Relaxed structures from a DFT study of P on N's site in GaN (P63mc)

They can include metastable forms and reference structures, such as a clean host or a free molecule. Learned potentials proposed many of the starting structures, and made any amorphous part.

A periodic cell (Ga36N35P), relaxed in r2SCAN:
72
Lattice="9.5516 0 0 4.7758 8.2719 0 0 0 10.3689" pbc="T T T"
Ga 4.782 4.6 0.012
Ga 9.557 7.356 0.002
N 6.323 1.838 1.95
P 9.553 1.837 1.929
N 7.94 4.635 1.95
N 6.393 7.315 1.95
N 12.713 7.313 1.949
N 3.231 1.836 1.95
N 4.777 4.596 1.959
N 11.166 4.636 1.95
N 9.553 7.353 1.957
Ga 4.777 0.916 2.594
Ga 3.183 3.675 2.585
Ga 6.371 3.676 2.586
Ga 4.777 6.437 2.586
Ga 7.964 6.435 2.593
Ga 11.142 6.436 2.594
Ga 1.768 0.819 2.684
Ga 7.786 0.818 2.682
Ga 9.553 3.877 2.682
N 4.782 0.921 4.545
N 3.19 3.681 4.539
N 6.373 3.682 4.54
N 4.782 6.437 4.54
N 7.969 6.44 4.545
N 11.147 6.44 4.545
N 1.635 0.902 4.615
N 7.931 0.903 4.612
N 9.557 3.724 4.613
Ga 9.558 1.844 5.149
Ga 3.214 1.856 5.204
Ga 6.351 1.856 5.203
Ga 4.781 4.6 5.185
Ga 7.943 4.614 5.203
Ga 11.172 4.614 5.204
Ga 6.375 7.33 5.203
Ga 12.742 7.332 5.203
Ga 9.558 7.358 5.191
N 9.552 1.838 7.118
N 3.203 1.85 7.139
N 6.35 1.851 7.138
N 4.777 4.595 7.142
N 7.941 4.606 7.138
N 11.164 4.605 7.139
N 6.368 7.33 7.138
N 12.738 7.33 7.138
N 9.553 7.353 7.141
Ga 1.614 0.906 7.713
Ga 7.939 0.907 7.714
Ga 9.552 3.701 7.712
Ga 4.777 0.918 7.791
Ga 3.189 3.679 7.793
Ga 6.364 3.679 7.792
Ga 4.777 6.428 7.793
Ga 7.963 6.435 7.791
Ga 11.143 6.435 7.791
N 1.635 0.901 9.646
N 7.931 0.903 9.648
N 9.556 3.724 9.646
N 4.782 0.92 9.735
N 3.187 3.679 9.744
N 6.375 3.679 9.742
N 4.781 6.44 9.742
N 7.967 6.438 9.734
N 11.147 6.439 9.734
Ga 9.559 1.844 10.098
Ga 3.184 1.834 10.366
Ga 6.379 1.835 10.365
Ga 7.973 4.598 10.365
Ga 11.14 4.599 10.366
Ga 6.377 7.365 10.365
Ga 12.737 7.365 10.365

A periodic cell (Ga36N35P, charge +2), relaxed in r2SCAN:
72
Lattice="9.5516 0 0 4.7758 8.2719 0 0 0 10.3689" pbc="T T T"
Ga 4.797 4.608 0.011
Ga 9.586 7.374 0.015
N 8.287 1.11 0.097
Ga 6.414 1.9 0.142
Ga 12.809 7.362 0.142
P 9.252 1.659 1.59
N 3.135 1.812 1.939
N 4.729 4.566 1.95
N 7.875 4.625 1.936
N 11.098 4.563 1.939
N 6.352 7.262 1.936
N 9.521 7.333 1.957
N 6.244 1.825 2.068
N 12.663 7.248 2.068
Ga 1.63 0.787 2.544
Ga 9.457 3.77 2.544
Ga 4.683 0.881 2.619
Ga 3.143 3.652 2.582
Ga 6.313 3.68 2.616
Ga 4.752 6.382 2.616
Ga 7.941 6.421 2.591
Ga 11.065 6.368 2.618
Ga 7.671 0.75 2.831
N 1.573 0.906 4.51
N 3.177 3.673 4.528
N 9.531 3.669 4.512
N 7.961 6.435 4.534
N 4.75 0.899 4.56
N 6.346 3.684 4.557
N 4.771 6.412 4.557
N 11.113 6.423 4.559
N 7.914 0.893 4.74
Ga 9.572 1.851 5.13
Ga 3.18 1.847 5.152
Ga 6.278 1.879 5.197
Ga 4.761 4.587 5.206
Ga 7.928 4.608 5.156
Ga 11.149 4.589 5.152
Ga 6.362 7.321 5.156
Ga 9.537 7.345 5.21
Ga 12.725 7.255 5.197
N 3.247 1.857 7.097
N 7.94 4.621 7.097
N 11.194 4.638 7.097
N 6.38 7.322 7.096
N 6.367 1.873 7.165
N 9.612 1.873 7.229
N 4.792 4.603 7.157
N 12.765 7.334 7.165
N 9.576 7.366 7.16
Ga 7.968 0.923 7.327
Ga 1.735 0.854 7.661
Ga 9.568 3.833 7.66
Ga 4.806 0.923 7.814
Ga 3.201 3.685 7.772
Ga 6.38 3.703 7.809
Ga 4.804 6.43 7.809
Ga 7.979 6.445 7.772
Ga 11.162 6.456 7.815
N 1.765 0.881 9.604
Ga 9.792 1.978 9.642
N 9.605 3.847 9.604
N 3.209 3.691 9.723
N 8.002 6.459 9.714
N 4.895 0.948 9.76
N 6.408 3.686 9.755
N 4.802 6.465 9.755
N 11.226 6.521 9.762
Ga 3.264 1.858 10.365
Ga 7.982 4.632 10.362
Ga 11.201 4.655 10.366
Ga 6.408 7.355 10.362

A periodic cell (Ga36N35P, charge +2, atomic moments summing to 1.6 μB), relaxed in r2SCAN:
72
Lattice="9.5516 0 0 4.7758 8.2719 0 0 0 10.3689" pbc="T T T"
Ga 4.781 4.599 0.005
N 3.213 1.841 1.943
N 6.337 1.846 1.943
P 9.556 1.849 1.9
N 7.934 4.634 1.947
N 11.157 4.62 1.947
N 6.388 7.311 1.944
N 12.724 7.322 1.946
N 4.77 4.593 1.956
N 9.555 7.355 1.956
Ga 4.774 0.905 2.603
Ga 3.185 3.682 2.597
Ga 6.361 3.69 2.597
Ga 4.782 6.422 2.595
Ga 7.967 6.433 2.6
Ga 11.13 6.432 2.604
Ga 1.794 0.778 2.691
Ga 7.743 0.791 2.711
Ga 9.529 3.9 2.708
N 4.782 0.923 4.542
N 3.187 3.684 4.542
N 6.372 3.685 4.543
N 4.781 6.436 4.54
N 7.969 6.444 4.545
N 11.148 6.444 4.545
N 1.621 0.907 4.597
N 7.938 0.909 4.606
N 9.554 3.724 4.617
Ga 3.215 1.864 5.203
Ga 6.348 1.867 5.21
Ga 9.559 1.851 5.174
Ga 4.779 4.599 5.192
Ga 7.937 4.618 5.214
Ga 11.175 4.615 5.212
Ga 6.37 7.322 5.206
Ga 12.747 7.322 5.21
Ga 9.557 7.359 5.199
N 9.555 1.838 7.133
N 3.202 1.85 7.134
N 6.355 1.851 7.142
N 4.776 4.596 7.142
N 7.943 4.607 7.147
N 11.161 4.607 7.146
N 6.369 7.331 7.135
N 12.739 7.334 7.14
N 9.554 7.355 7.143
Ga 1.625 0.899 7.705
Ga 7.938 0.904 7.709
Ga 9.552 3.705 7.71
Ga 4.779 0.916 7.785
Ga 3.192 3.681 7.79
Ga 6.362 3.683 7.793
Ga 4.779 6.426 7.789
Ga 7.966 6.438 7.789
Ga 11.142 6.437 7.789
N 1.645 0.896 9.647
N 4.787 0.921 9.733
N 7.937 0.905 9.663
N 3.188 3.679 9.742
N 6.375 3.682 9.743
N 9.557 3.72 9.667
N 4.783 6.441 9.742
N 7.972 6.439 9.734
N 11.148 6.44 9.737
Ga 9.577 1.833 10.03
Ga 3.194 1.839 10.344
Ga 6.377 1.843 10.347
Ga 12.74 7.356 10.35
Ga 7.966 4.603 10.36
Ga 11.149 4.601 10.354
Ga 6.38 7.354 10.353
Ga 9.558 7.357 10.366

A periodic cell (Ga36N35P, charge +4), relaxed in r2SCAN:
72
Lattice="9.5516 0 0 4.7758 8.2719 0 0 0 10.3689" pbc="T T T"
Ga 7.947 4.595 0.03
Ga 11.137 4.568 0.043
Ga 7.84 0.626 1.787
N 12.698 7.053 1.796
N 3.26 1.83 1.909
N 6.389 1.812 1.893
N 4.794 4.521 1.925
N 6.374 7.216 1.89
N 9.552 7.328 1.925
N 7.988 4.527 1.98
N 11.086 4.486 1.995
Ga 1.978 0.647 2.46
Ga 4.853 0.871 2.585
Ga 6.386 3.65 2.59
Ga 3.184 3.671 2.578
Ga 4.764 6.344 2.565
Ga 11.096 6.35 2.589
Ga 8.005 6.352 2.577
Ga 9.524 3.694 2.805
P 9.307 1.377 3.39
N 1.266 1.006 4.314
N 4.778 0.978 4.521
N 3.158 3.738 4.515
N 6.381 3.733 4.53
N 4.74 6.452 4.502
N 7.922 6.55 4.507
N 11.16 6.554 4.523
N 8.171 1.103 4.654
N 9.555 3.909 4.749
Ga 6.294 7.37 5.134
Ga 6.374 1.929 5.163
Ga 3.235 1.965 5.158
Ga 4.77 4.615 5.161
Ga 7.892 4.743 5.228
Ga 11.204 4.744 5.226
Ga 9.539 7.407 5.173
Ga 12.759 7.407 5.175
Ga 9.517 2.231 5.632
N 3.156 1.857 7.075
N 6.378 1.85 7.119
N 4.765 4.587 7.096
N 6.35 7.384 7.069
N 9.534 7.367 7.104
N 12.731 7.376 7.132
N 7.925 4.643 7.157
N 11.159 4.629 7.152
N 9.545 1.89 7.463
Ga 4.765 0.922 7.714
Ga 4.783 6.415 7.708
Ga 1.666 0.879 7.772
Ga 7.883 0.884 7.804
Ga 3.178 3.705 7.775
Ga 6.354 3.707 7.765
Ga 7.946 6.473 7.768
Ga 11.114 6.458 7.751
Ga 9.54 3.879 7.852
N 4.818 6.374 9.644
N 1.635 0.872 9.749
N 4.77 0.903 9.664
N 3.171 3.668 9.723
N 6.383 3.68 9.705
N 7.968 6.415 9.713
N 11.096 6.377 9.685
Ga 9.587 1.848 9.838
N 9.538 3.708 9.778
N 7.957 0.854 9.924
Ga 12.74 7.125 10.216
Ga 3.22 1.844 10.315
Ga 6.278 1.887 10.291
Ga 4.783 4.56 10.346
Ga 6.371 7.282 10.31
Ga 9.548 7.342 10.334

A periodic cell (Ga36N35P, charge +4, atomic moments summing to 1.4 μB), relaxed in r2SCAN:
72
Lattice="9.5516 0 0 4.7758 8.2719 0 0 0 10.3689" pbc="T T T"
Ga 4.799 4.608 0.001
Ga 9.582 7.369 0.009
N 8.297 1.112 0.068
Ga 6.381 1.906 0.107
Ga 12.8 7.329 0.115
P 9.154 1.625 1.489
N 3.142 1.83 1.935
N 4.745 4.574 1.944
N 7.897 4.602 1.929
N 11.121 4.564 1.927
N 6.333 7.305 1.935
N 9.522 7.335 1.956
N 6.282 1.825 2.054
N 12.679 7.264 2.058
Ga 1.707 0.784 2.623
Ga 4.69 0.871 2.631
Ga 3.168 3.668 2.594
Ga 6.312 3.69 2.628
Ga 9.496 3.845 2.598
Ga 4.759 6.375 2.631
Ga 7.941 6.425 2.596
Ga 11.059 6.374 2.628
Ga 7.61 0.697 2.884
N 1.575 0.912 4.541
N 3.184 3.676 4.53
N 9.535 3.668 4.526
N 7.96 6.437 4.529
N 4.754 0.9 4.558
N 6.35 3.686 4.556
N 4.776 6.412 4.558
N 11.115 6.426 4.558
N 7.921 0.894 4.747
Ga 3.196 1.859 5.171
Ga 6.269 1.893 5.209
Ga 9.576 1.855 5.153
Ga 4.765 4.588 5.215
Ga 7.921 4.612 5.166
Ga 11.166 4.593 5.166
Ga 12.734 7.236 5.213
Ga 6.362 7.309 5.174
Ga 9.537 7.345 5.217
N 3.248 1.859 7.107
N 7.937 4.626 7.101
N 11.194 4.639 7.105
N 6.38 7.317 7.104
N 6.36 1.876 7.166
N 4.791 4.604 7.159
N 12.764 7.327 7.168
N 9.573 7.365 7.163
Ga 7.941 0.909 7.305
N 9.599 1.866 7.272
Ga 1.76 0.837 7.66
Ga 9.563 3.863 7.655
Ga 4.804 0.92 7.811
Ga 3.206 3.688 7.773
Ga 6.375 3.706 7.805
Ga 4.804 6.425 7.808
Ga 7.979 6.446 7.776
Ga 11.158 6.457 7.812
Ga 9.757 1.957 9.459
N 1.742 0.889 9.624
N 9.601 3.824 9.623
N 3.214 3.692 9.723
N 7.999 6.458 9.722
N 4.882 0.941 9.761
N 6.412 3.683 9.753
N 4.803 6.466 9.756
N 11.215 6.513 9.76
Ga 3.253 1.864 10.345
Ga 7.982 4.63 10.346
Ga 11.204 4.643 10.343
Ga 6.407 7.357 10.349

A periodic cell (Ga36N35P, charge +1, atomic moments summing to 0.8 μB), relaxed in r2SCAN:
72
Lattice="9.5516 0 0 4.7758 8.2719 0 0 0 10.3689" pbc="T T T"
Ga 4.781 4.599 0.006
N 3.208 1.835 1.946
N 6.343 1.844 1.943
P 9.561 1.845 1.905
N 7.934 4.637 1.945
N 11.156 4.619 1.945
N 6.393 7.304 1.945
N 12.726 7.321 1.944
N 4.769 4.588 1.955
N 9.558 7.355 1.955
Ga 4.771 0.906 2.601
Ga 3.181 3.676 2.595
Ga 6.365 3.689 2.593
Ga 4.784 6.421 2.592
Ga 7.966 6.434 2.597
Ga 11.134 6.43 2.6
Ga 1.766 0.779 2.703
Ga 7.754 0.791 2.716
Ga 9.525 3.891 2.698
N 4.787 0.923 4.54
N 3.19 3.681 4.539
N 6.374 3.684 4.539
N 4.785 6.435 4.539
N 7.974 6.443 4.543
N 11.151 6.443 4.541
N 1.633 0.901 4.613
N 7.938 0.906 4.611
N 9.556 3.723 4.613
Ga 9.567 1.85 5.168
Ga 3.217 1.859 5.207
Ga 6.351 1.866 5.209
Ga 4.781 4.599 5.19
Ga 7.941 4.619 5.21
Ga 11.176 4.616 5.207
Ga 6.377 7.325 5.21
Ga 12.75 7.324 5.21
Ga 9.561 7.359 5.197
N 3.206 1.85 7.137
N 9.557 1.84 7.126
N 6.355 1.852 7.138
N 4.778 4.595 7.142
N 7.942 4.608 7.138
N 11.166 4.608 7.137
N 6.37 7.329 7.138
N 12.742 7.332 7.139
N 9.557 7.355 7.142
Ga 1.621 0.902 7.709
Ga 7.941 0.907 7.71
Ga 9.553 3.709 7.709
Ga 4.78 0.918 7.788
Ga 3.191 3.68 7.789
Ga 6.366 3.683 7.791
Ga 4.781 6.427 7.792
Ga 7.966 6.436 7.79
Ga 11.146 6.436 7.789
N 1.64 0.898 9.646
N 9.559 3.729 9.645
N 4.787 0.922 9.737
N 7.937 0.906 9.653
N 3.189 3.679 9.742
N 6.377 3.682 9.742
N 4.785 6.439 9.743
N 7.973 6.441 9.733
N 11.152 6.442 9.736
Ga 9.571 1.851 10.061
Ga 3.188 1.836 10.348
Ga 6.382 1.841 10.346
Ga 12.744 7.364 10.349
Ga 7.974 4.603 10.357
Ga 11.143 4.601 10.35
Ga 6.381 7.361 10.356
Ga 9.56 7.357 10.366

A periodic cell (Ga36N35P, charge +3, atomic moments summing to 0.7 μB), relaxed in r2SCAN:
72
Lattice="9.5516 0 0 4.7758 8.2719 0 0 0 10.3689" pbc="T T T"
Ga 4.797 4.607 0.004
Ga 9.589 7.375 0.011
N 8.305 1.118 0.095
Ga 6.411 1.908 0.12
Ga 12.815 7.355 0.123
P 9.224 1.648 1.555
N 3.132 1.815 1.939
N 4.727 4.565 1.946
N 7.878 4.628 1.937
N 11.1 4.561 1.936
N 6.355 7.264 1.937
N 9.528 7.338 1.956
N 6.267 1.829 2.061
N 12.677 7.265 2.062
Ga 1.633 0.775 2.565
Ga 4.678 0.875 2.627
Ga 3.145 3.655 2.589
Ga 6.311 3.695 2.621
Ga 9.452 3.781 2.56
Ga 4.763 6.373 2.621
Ga 7.944 6.423 2.598
Ga 11.057 6.366 2.626
Ga 7.614 0.714 2.864
N 1.572 0.906 4.52
N 3.178 3.673 4.529
N 9.53 3.666 4.519
N 7.966 6.438 4.535
N 4.753 0.901 4.559
N 6.347 3.688 4.555
N 4.776 6.41 4.555
N 11.117 6.425 4.559
N 7.917 0.894 4.738
Ga 9.578 1.855 5.139
Ga 3.183 1.85 5.158
Ga 6.272 1.892 5.204
Ga 4.761 4.587 5.21
Ga 7.926 4.613 5.161
Ga 11.153 4.589 5.157
Ga 12.734 7.242 5.203
Ga 6.366 7.315 5.161
Ga 9.541 7.346 5.217
N 3.248 1.857 7.101
N 7.938 4.625 7.099
N 11.195 4.64 7.1
N 6.382 7.318 7.098
N 6.365 1.877 7.165
N 4.791 4.603 7.158
N 12.768 7.33 7.164
N 9.579 7.368 7.163
Ga 7.95 0.912 7.317
N 9.602 1.867 7.268
Ga 1.754 0.84 7.662
Ga 9.566 3.857 7.661
Ga 4.807 0.923 7.816
Ga 3.203 3.686 7.772
Ga 6.379 3.708 7.809
Ga 4.808 6.426 7.809
Ga 7.983 6.447 7.774
Ga 11.163 6.457 7.816
Ga 9.76 1.961 9.508
N 1.75 0.886 9.619
N 9.602 3.833 9.619
N 3.21 3.691 9.723
N 8.007 6.462 9.716
N 4.895 0.95 9.763
N 6.412 3.69 9.755
N 4.808 6.465 9.754
N 11.228 6.52 9.764
Ga 3.258 1.861 10.355
Ga 7.983 4.637 10.362
Ga 11.201 4.649 10.356
Ga 6.413 7.353 10.361

A periodic cell (Ga36N35P, charge +3, net moment 1 μB), relaxed in HSE06:
72
Lattice="9.5516 0 0 4.7758 8.2719 0 0 0 10.3689" pbc="T T T"
Ga 4.798 4.609 0.003
Ga 9.592 7.376 0.009
N 8.311 1.12 0.1
Ga 6.408 1.91 0.121
Ga 12.814 7.349 0.126
P 9.215 1.656 1.545
N 3.127 1.82 1.935
N 4.733 4.567 1.946
N 7.883 4.629 1.934
N 11.104 4.556 1.931
N 6.355 7.27 1.935
N 9.531 7.341 1.958
N 6.278 1.829 2.063
N 12.679 7.262 2.062
Ga 1.653 0.767 2.581
Ga 4.676 0.881 2.623
Ga 3.151 3.659 2.592
Ga 6.318 3.699 2.622
Ga 9.459 3.805 2.566
Ga 4.768 6.375 2.622
Ga 7.946 6.426 2.596
Ga 11.06 6.359 2.62
Ga 7.582 0.684 2.881
N 1.571 0.905 4.527
N 3.178 3.673 4.534
N 9.529 3.665 4.52
N 7.965 6.438 4.536
N 4.752 0.902 4.555
N 6.349 3.689 4.556
N 4.778 6.409 4.556
N 11.115 6.421 4.554
N 7.914 0.89 4.74
Ga 9.576 1.854 5.134
Ga 3.183 1.85 5.164
Ga 6.267 1.894 5.204
Ga 4.762 4.587 5.212
Ga 7.928 4.614 5.167
Ga 11.152 4.589 5.161
Ga 12.732 7.234 5.203
Ga 6.366 7.315 5.171
Ga 9.541 7.347 5.218
N 3.246 1.857 7.106
N 7.937 4.627 7.104
N 11.194 4.639 7.103
N 6.383 7.317 7.106
N 6.368 1.874 7.162
N 4.789 4.601 7.159
N 12.767 7.333 7.161
N 9.578 7.368 7.164
Ga 7.955 0.914 7.302
N 9.601 1.867 7.27
Ga 1.752 0.84 7.663
Ga 9.564 3.857 7.659
Ga 4.809 0.923 7.81
Ga 3.202 3.686 7.775
Ga 6.379 3.706 7.804
Ga 4.806 6.426 7.805
Ga 7.984 6.448 7.778
Ga 11.163 6.458 7.809
Ga 9.751 1.961 9.497
N 1.741 0.894 9.623
N 9.604 3.828 9.617
N 3.212 3.693 9.726
N 8.007 6.463 9.721
N 4.896 0.952 9.76
N 6.41 3.686 9.752
N 4.803 6.465 9.753
N 11.23 6.521 9.759
Ga 3.258 1.863 10.35
Ga 7.98 4.636 10.355
Ga 11.201 4.649 10.351
Ga 6.409 7.352 10.356

A periodic cell (Ga36N35P, charge +2), relaxed in HSE06:
72
Lattice="9.5516 0 0 4.7758 8.2719 0 0 0 10.3689" pbc="T T T"
Ga 4.8 4.61 0.008
Ga 9.59 7.376 0.013
N 8.298 1.115 0.101
Ga 6.417 1.898 0.145
Ga 12.81 7.365 0.145
P 9.246 1.662 1.603
N 3.138 1.816 1.933
N 4.734 4.569 1.949
N 7.879 4.625 1.932
N 11.104 4.565 1.933
N 6.355 7.264 1.932
N 9.522 7.335 1.958
N 6.244 1.825 2.069
N 12.664 7.25 2.069
Ga 1.648 0.782 2.547
Ga 9.464 3.788 2.548
Ga 4.682 0.885 2.618
Ga 3.147 3.654 2.582
Ga 6.316 3.681 2.617
Ga 4.754 6.385 2.617
Ga 7.942 6.421 2.592
Ga 11.069 6.368 2.617
Ga 7.648 0.738 2.844
N 1.573 0.905 4.508
N 3.177 3.673 4.53
N 9.53 3.669 4.511
N 7.959 6.434 4.537
N 4.744 0.898 4.56
N 6.347 3.686 4.558
N 4.773 6.411 4.558
N 11.109 6.419 4.559
N 7.908 0.889 4.747
Ga 9.57 1.85 5.118
Ga 3.176 1.846 5.157
Ga 6.272 1.88 5.196
Ga 4.761 4.587 5.208
Ga 7.93 4.607 5.164
Ga 11.147 4.587 5.158
Ga 12.723 7.249 5.196
Ga 6.361 7.322 5.163
Ga 9.537 7.345 5.213
N 3.245 1.856 7.102
N 7.941 4.621 7.104
N 11.192 4.637 7.102
N 6.38 7.322 7.102
N 6.369 1.87 7.163
N 9.608 1.87 7.217
N 4.788 4.601 7.16
N 12.764 7.337 7.163
N 9.575 7.365 7.163
Ga 7.971 0.925 7.316
Ga 1.729 0.857 7.659
Ga 9.568 3.825 7.659
Ga 4.807 0.923 7.809
Ga 3.199 3.684 7.774
Ga 6.379 3.701 7.806
Ga 4.803 6.43 7.805
Ga 7.98 6.445 7.775
Ga 11.163 6.457 7.81
N 1.759 0.886 9.603
Ga 9.787 1.975 9.638
N 9.607 3.84 9.603
N 3.211 3.692 9.726
N 8.004 6.459 9.718
N 4.899 0.949 9.757
N 6.407 3.679 9.754
N 4.797 6.466 9.753
N 11.23 6.524 9.759
Ga 3.266 1.857 10.358
Ga 7.979 4.63 10.355
Ga 11.201 4.657 10.359
Ga 6.406 7.354 10.355

A periodic cell (Ga36N35P), relaxed in HSE06:
72
Lattice="9.5516 0 0 4.7758 8.2719 0 0 0 10.3689" pbc="T T T"
Ga 4.782 4.6 0.014
Ga 9.557 7.357 0.004
N 3.234 1.838 1.948
N 6.319 1.839 1.949
P 9.553 1.837 1.913
N 7.936 4.636 1.948
N 11.169 4.637 1.948
N 6.392 7.31 1.949
N 12.712 7.309 1.949
N 4.778 4.596 1.961
N 9.552 7.352 1.96
Ga 4.776 0.916 2.596
Ga 3.184 3.676 2.59
Ga 6.37 3.676 2.591
Ga 4.777 6.436 2.592
Ga 7.963 6.435 2.596
Ga 11.142 6.434 2.597
Ga 1.786 0.809 2.687
Ga 7.768 0.808 2.686
Ga 9.553 3.898 2.686
N 4.782 0.919 4.548
N 3.191 3.681 4.545
N 6.373 3.681 4.546
N 4.782 6.437 4.546
N 7.969 6.44 4.549
N 11.146 6.44 4.549
N 1.636 0.901 4.613
N 7.928 0.901 4.613
N 9.557 3.724 4.613
Ga 9.557 1.842 5.147
Ga 3.213 1.854 5.205
Ga 6.351 1.854 5.206
Ga 4.781 4.6 5.186
Ga 7.944 4.614 5.205
Ga 11.171 4.614 5.205
Ga 6.375 7.331 5.206
Ga 12.74 7.332 5.206
Ga 9.557 7.357 5.195
N 9.552 1.838 7.113
N 3.204 1.851 7.14
N 6.349 1.851 7.14
N 4.777 4.596 7.144
N 7.94 4.606 7.14
N 11.165 4.605 7.14
N 6.368 7.329 7.141
N 12.738 7.329 7.141
N 9.553 7.353 7.145
Ga 1.614 0.907 7.709
Ga 7.94 0.908 7.71
Ga 9.553 3.701 7.708
Ga 4.777 0.918 7.79
Ga 3.19 3.679 7.792
Ga 6.364 3.679 7.792
Ga 4.777 6.428 7.792
Ga 7.963 6.435 7.79
Ga 11.143 6.434 7.79
N 1.638 0.901 9.641
N 7.927 0.901 9.643
N 9.558 3.728 9.641
N 4.783 0.92 9.734
N 3.189 3.68 9.743
N 6.375 3.68 9.743
N 4.782 6.439 9.743
N 7.968 6.44 9.734
N 11.147 6.441 9.734
Ga 9.559 1.844 10.064
Ga 3.186 1.835 10.361
Ga 6.378 1.835 10.362
Ga 7.975 4.599 10.362
Ga 11.141 4.601 10.361
Ga 6.377 7.366 10.362
Ga 12.737 7.366 10.363

A periodic cell (Ga36N35P, charge +4, net moment 2 μB), relaxed in HSE06:
72
Lattice="9.5516 0 0 4.7758 8.2719 0 0 0 10.3689" pbc="T T T"
N 8.283 1.107 0.028
Ga 4.796 4.607 0.005
Ga 9.577 7.367 0.009
Ga 6.352 1.91 0.104
Ga 12.789 7.303 0.105
P 9.103 1.583 1.416
N 3.136 1.836 1.935
N 7.916 4.586 1.936
N 11.119 4.552 1.933
N 6.339 7.319 1.936
N 4.755 4.583 1.952
N 9.53 7.339 1.962
N 6.29 1.83 2.051
N 12.691 7.288 2.051
Ga 1.754 0.772 2.645
Ga 4.689 0.885 2.62
Ga 3.177 3.672 2.598
Ga 6.324 3.695 2.632
Ga 9.507 3.893 2.646
Ga 4.77 6.387 2.633
Ga 7.944 6.423 2.589
Ga 11.072 6.372 2.618
Ga 7.561 0.686 2.907
N 1.581 0.913 4.543
N 3.187 3.679 4.534
N 9.54 3.674 4.543
N 7.964 6.437 4.525
N 11.123 6.429 4.55
N 4.76 0.905 4.551
N 6.353 3.691 4.56
N 4.78 6.414 4.56
N 7.922 0.898 4.747
Ga 9.581 1.858 5.138
Ga 3.202 1.865 5.179
Ga 6.266 1.902 5.217
Ga 4.768 4.591 5.218
Ga 7.92 4.619 5.181
Ga 11.174 4.6 5.179
Ga 12.739 7.233 5.215
Ga 6.368 7.307 5.179
Ga 9.541 7.348 5.217
N 3.252 1.86 7.11
N 7.933 4.628 7.11
N 11.198 4.641 7.11
N 6.383 7.311 7.107
N 6.362 1.875 7.167
N 4.79 4.603 7.161
N 12.765 7.328 7.165
N 9.573 7.364 7.161
Ga 7.944 0.91 7.288
N 9.597 1.863 7.271
Ga 1.766 0.832 7.652
Ga 9.564 3.868 7.652
Ga 4.807 0.917 7.809
Ga 3.207 3.689 7.78
Ga 6.375 3.706 7.808
Ga 4.805 6.424 7.807
Ga 7.983 6.446 7.785
Ga 11.159 6.46 7.81
Ga 9.752 1.95 9.423
N 1.731 0.891 9.616
N 9.598 3.805 9.62
N 3.212 3.692 9.731
N 7.993 6.451 9.732
N 4.867 0.939 9.761
N 6.406 3.681 9.758
N 4.799 6.464 9.758
N 11.206 6.5 9.762
Ga 3.237 1.863 10.342
Ga 7.983 4.62 10.347
Ga 11.191 4.628 10.342
Ga 6.402 7.359 10.346

A periodic cell (Ga36N35P, charge +1, net moment 1 μB), relaxed in HSE06:
72
Lattice="9.5516 0 0 4.7758 8.2719 0 0 0 10.3689" pbc="T T T"
Ga 4.781 4.598 0.006
N 3.2 1.835 1.946
N 6.354 1.844 1.944
P 9.57 1.852 1.889
N 7.932 4.639 1.945
N 11.154 4.618 1.946
N 6.392 7.301 1.945
N 12.731 7.324 1.945
N 4.769 4.587 1.958
N 9.559 7.357 1.957
Ga 4.771 0.908 2.601
Ga 3.18 3.679 2.599
Ga 6.366 3.692 2.597
Ga 4.785 6.419 2.596
Ga 7.966 6.434 2.597
Ga 11.137 6.429 2.599
Ga 1.778 0.762 2.712
Ga 7.736 0.774 2.73
Ga 9.522 3.91 2.704
N 4.787 0.923 4.54
N 3.19 3.681 4.543
N 6.374 3.684 4.543
N 4.785 6.434 4.543
N 7.974 6.443 4.545
N 11.152 6.443 4.541
N 1.634 0.898 4.615
N 7.938 0.904 4.613
N 9.556 3.725 4.614
Ga 3.217 1.858 5.208
Ga 6.349 1.866 5.213
Ga 9.567 1.85 5.166
Ga 4.781 4.598 5.192
Ga 7.941 4.619 5.213
Ga 11.175 4.616 5.208
Ga 6.377 7.322 5.215
Ga 12.749 7.321 5.215
Ga 9.561 7.358 5.198
N 9.557 1.84 7.123
N 3.208 1.851 7.138
N 6.353 1.852 7.141
N 4.778 4.595 7.143
N 7.94 4.609 7.141
N 11.168 4.609 7.138
N 6.37 7.327 7.142
N 12.742 7.331 7.142
N 9.557 7.355 7.143
Ga 1.623 0.902 7.705
Ga 7.94 0.906 7.707
Ga 9.554 3.713 7.704
Ga 4.78 0.917 7.787
Ga 3.192 3.681 7.788
Ga 6.365 3.684 7.79
Ga 4.781 6.425 7.792
Ga 7.968 6.438 7.79
Ga 11.145 6.437 7.788
N 1.64 0.899 9.642
N 7.936 0.905 9.648
N 9.559 3.731 9.639
N 4.787 0.924 9.738
N 3.189 3.68 9.742
N 6.377 3.682 9.743
N 4.785 6.438 9.744
N 7.973 6.442 9.735
N 11.153 6.442 9.737
Ga 9.567 1.85 10.028
Ga 3.186 1.837 10.343
Ga 6.383 1.841 10.341
Ga 11.143 4.601 10.347
Ga 12.744 7.364 10.346
Ga 7.974 4.603 10.353
Ga 6.38 7.361 10.353
Ga 9.56 7.358 10.364
